Relaxed structures: TiSiC2

In TiSiC2, one C atom in 14 (next to 1 Si and 3 Ti) was replaced by B, N or P. All runs used one cell of 28 atoms, in which the atoms and the lattice relaxed.

B substituting for C (next to 1 Si and 3 Ti) in TiSiC2 (R3m), 1 in 14, spin-polarized, relaxed in r2SCAN (VASP):
{"group": "R3", "cell": {"a": 8.428, "c": 16.187}, "sites": [["B", "3a", 0, 0, 0.9892], ["C", "3a", 0, 0, 0.5062], ["C", "9b", 0.047, 0.2387, 0.66], ["C", "9b", 0.0474, 0.2384, 0.1744], ["C", "9b", 0.1395, 0.715, 0.5034], ["C", "9b", 0.1437, 0.7148, 0.9934], ["Si", "3a", 0, 0, 0.8669], ["Si", "9b", 0.0477, 0.2377, 0.5425], ["Si", "9b", 0.143, 0.7142, 0.8758], ["Ti", "3a", 0, 0, 0.3763], ["Ti", "9b", 0.0493, 0.2453, 0.0462], ["Ti", "9b", 0.1414, 0.7129, 0.3748]]}

B substituting for C (next to 1 Si and 3 Ti) in TiSiC2 (R3m), 1 in 14, spin-polarized, relaxed in PBEsol (VASP):
{"group": "R3", "cell": {"a": 8.389, "c": 16.149}, "sites": [["B", "3a", 0, 0, 0.0111], ["C", "3a", 0, 0, 0.494], ["C", "9b", 0.0483, 0.8105, 0.673], ["C", "9b", 0.0484, 0.8059, 0.1636], ["C", "9b", 0.1413, 0.4277, 0.0065], ["C", "9b", 0.1422, 0.4283, 0.4924], ["Si", "3a", 0, 0, 0.1342], ["Si", "9b", 0.0475, 0.8095, 0.791], ["Si", "9b", 0.1433, 0.4289, 0.1244], ["Ti", "3a", 0, 0, 0.6232], ["Ti", "9b", 0.0463, 0.8081, 0.2916], ["Ti", "9b", 0.1375, 0.4215, 0.62]]}

N substituting for C (next to 1 Si and 3 Ti) in TiSiC2 (R3m), 1 in 14, spin-polarized, relaxed in r2SCAN (VASP):
{"group": "R3", "cell": {"a": 8.404, "c": 15.995}, "sites": [["C", "3a", 0, 0, 0.4937], ["C", "9b", 0.0477, 0.811, 0.1592], ["C", "9b", 0.0501, 0.81, 0.6727], ["C", "9b", 0.1417, 0.4271, 0.0058], ["C", "9b", 0.1437, 0.4288, 0.4951], ["N", "3a", 0, 0, 0.0098], ["Si", "3a", 0, 0, 0.1256], ["Si", "9b", 0.0484, 0.8099, 0.7917], ["Si", "9b", 0.1423, 0.4288, 0.1249], ["Ti", "3a", 0, 0, 0.6243], ["Ti", "9b", 0.048, 0.8096, 0.2903], ["Ti", "9b", 0.1452, 0.4318, 0.6259]]}

N substituting for C (next to 1 Si and 3 Ti) in TiSiC2 (R3m), 1 in 14, spin-polarized, relaxed in PBEsol (VASP):
{"group": "R3", "cell": {"a": 8.37, "c": 15.948}, "sites": [["C", "3a", 0, 0, 0.494], ["C", "9b", 0.0477, 0.8109, 0.1595], ["C", "9b", 0.05, 0.8099, 0.6723], ["C", "9b", 0.1419, 0.4271, 0.0055], ["C", "9b", 0.1437, 0.4288, 0.4954], ["N", "3a", 0, 0, 0.0093], ["Si", "3a", 0, 0, 0.1258], ["Si", "9b", 0.0483, 0.81, 0.792], ["Si", "9b", 0.1422, 0.4288, 0.1252], ["Ti", "3a", 0, 0, 0.624], ["Ti", "9b", 0.0481, 0.8097, 0.29], ["Ti", "9b", 0.1454, 0.4321, 0.6257]]}

P substituting for C (next to 1 Si and 3 Ti) in TiSiC2 (R3m), 1 in 14, spin-polarized, relaxed in r2SCAN (VASP):
{"group": "R3", "cell": {"a": 8.48, "c": 16.379}, "sites": [["C", "3a", 0, 0, 0.4947], ["C", "9b", 0.0457, 0.8094, 0.674], ["C", "9b", 0.0485, 0.8061, 0.1639], ["C", "9b", 0.1415, 0.4308, 0.0074], ["C", "9b", 0.1423, 0.4282, 0.4905], ["P", "3a", 0, 0, 0.0073], ["Si", "3a", 0, 0, 0.1436], ["Si", "9b", 0.0477, 0.8102, 0.7905], ["Si", "9b", 0.144, 0.4297, 0.1238], ["Ti", "3a", 0, 0, 0.6257], ["Ti", "9b", 0.0431, 0.8066, 0.2934], ["Ti", "9b", 0.1171, 0.3956, 0.616]]}

P substituting for C (next to 1 Si and 3 Ti) in TiSiC2 (R3m), 1 in 14, spin-polarized, relaxed in PBEsol (VASP):
{"group": "R3", "cell": {"a": 8.436, "c": 16.341}, "sites": [["C", "3a", 0, 0, 0.5049], ["C", "9b", 0.0441, 0.2362, 0.6596], ["C", "9b", 0.0473, 0.2383, 0.1761], ["C", "9b", 0.1389, 0.7153, 0.5024], ["C", "9b", 0.1426, 0.7124, 0.993], ["P", "3a", 0, 0, 0.992], ["Si", "3a", 0, 0, 0.8545], ["Si", "9b", 0.0477, 0.237, 0.5427], ["Si", "9b", 0.1434, 0.7143, 0.876], ["Ti", "3a", 0, 0, 0.3748], ["Ti", "9b", 0.0549, 0.2709, 0.0512], ["Ti", "9b", 0.1402, 0.7099, 0.3736]]}
